Computed properties of BiAlPAs (P-4m2)

This crystal was derived from InAlPAs (P-4m2; itself made from InP by substitution) by replacing In by Tl, then replacing Tl by Bi.

Method
r2SCAN: meta-GGA DFT (our DFT code), gave the structure
PBEsol: plane-wave DFT (our DFT code), relaxed for itself
PET-MAD-S 1.6: machine-learned potential, relaxed for itself

Computing times, on virtual CPUs of a shared AMD EPYC server
Method | k-points | One run
r2SCAN (our DFT code) | 9×9×3 | 66 s on 1 CPU
r2SCAN (VASP) | 9×9×3 | not given
PBEsol (our DFT code) | 9×9×3 | 37 s on 1 CPU
SCAN (VASP) | 9×9×3 | not given
rMS-RPBEl (VASP) | 9×9×3 | not given
MN12-SX (VASP) | 5×5×2 | not given
HSE06 (our DFT code) | 9×9×3 | 54 s on 6 CPUs
PET-MAD-S 1.6 | n/a | under 1 s on 1 CPU
One run is the wall time to compute the 8-atom cell from scratch, at fixed geometry with those k-points, plus any analysis of its bands, orbitals and charges, which differs between methods.

A machine-learned potential finds that this structure, once disturbed, distorts and gains at least 96 meV per atom. The formation energy's elemental references include orthorhombic P. The density of states is a broadened average over interpolated bands, and can be 20% or more from the value at the Fermi level itself.

Structure
The crystal is tetragonal (P-4m2). Its primitive cell in JSON:
{"lattice_angstrom": [[4.1519, 0.0, 0.0], [0.0, 4.1519, 0.0], [0.0, 0.0, 12.7546]], "species": ["Al", "Al", "P", "P", "As", "As", "Bi", "Bi"], "fractional": [[0.0, 0.0, 0.7584], [0.0, 0.0, 0.2416], [0.0, 0.5, 0.1461], [0.5, 0.0, 0.8539], [0.5, 0.0, 0.3459], [0.0, 0.5, 0.6541], [0.5, 0.5, 0.0], [0.5, 0.5, 0.5]]}

Stability
At 0 K, r2SCAN finds it unstable, with imaginary vibration at the zone centre (down to 78i cm⁻¹).

Properties
Formation energy (eV/atom): r2SCAN gives −0.068, PBEsol gives 0.018, PET-MAD-S 1.6 gives −0.061
Volume per atom (Å³): r2SCAN gives 27.48, PBEsol gives 27.07, PET-MAD-S 1.6 gives 27.43
Density of states at E_F (states/eV per atom): r2SCAN gives 0.15, PBEsol gives 0.22
Highest phonon at Γ (cm⁻¹): r2SCAN gives 367, PBEsol gives 376, PET-MAD-S 1.6 gives 370

It has no band gap in r2SCAN. It has none in HSE06 either.